Relaxed structures: NbRuAl2

Films of NbRuAl2 with (100) faces were cut to different thicknesses. Each has the bulk's composition, and bare surfaces. The in-plane lattice was held at the bulk's, and all atoms relaxed.

NbRuAl2 (I-4m2), relaxed in PBEsol (VASP):
{"group": "I-4m2", "cell": {"a": 3.946, "c": 7.683}, "sites": [["Al", "2b", 0, 0, 0.5], ["Al", "2c", 0, 0.5, 0.25], ["Nb", "2a", 0, 0, 0], ["Ru", "2d", 0, 0.5, 0.75]]}

The (100) surface of NbRuAl2 (I-4m2), 3.9 Å film, relaxed in PBEsol (VASP):
8
Lattice="3.9459 0 0 0 7.6824 0 0 0 14.9731" pbc="T T F"
Al 0 2.143 6.067
Nb 1.973 4.18 6.582
Al 1.973 7.192 6.565
Ru 0 5.691 7.324
Ru 1.973 1.85 7.649
Nb 0 0.339 8.391
Al 0 3.351 8.408
Al 1.973 5.984 8.906

The (100) surface of NbRuAl2 (I-4m2), 5.9 Å film, relaxed in PBEsol (VASP):
12
Lattice="3.9459 0 0 0 7.6824 0 0 0 16.9462" pbc="T T F"
Nb 1.973 3.955 6.43
Al 0 1.951 6.502
Al 1.973 7.569 6.511
Ru 0 5.647 6.712
Ru 1.973 2.166 8.473
Al 0 3.832 8.473
Al 1.973 5.702 8.473
Nb 0 7.675 8.473
Ru 0 5.647 10.234
Al 0 1.951 10.444
Al 1.973 7.569 10.435
Nb 1.973 3.955 10.517

The (100) surface of NbRuAl2 (I-4m2), 7.9 Å film, relaxed in PBEsol (VASP):
16
Lattice="3.9459 0 0 0 7.6824 0 0 0 18.9193" pbc="T T F"
Al 0 2.039 6.445
Al 1.973 7.338 6.385
Nb 1.973 4.005 6.555
Ru 0 5.707 6.783
Ru 1.973 2.022 8.249
Nb 0 7.67 8.356
Al 0 3.882 8.557
Al 1.973 5.749 8.671
Al 0 1.908 10.248
Al 1.973 0.041 10.363
Nb 1.973 3.829 10.563
Ru 0 5.863 10.671
Ru 1.973 1.865 12.136
Nb 0 0.164 12.365
Al 0 3.497 12.534
Al 1.973 5.88 12.474
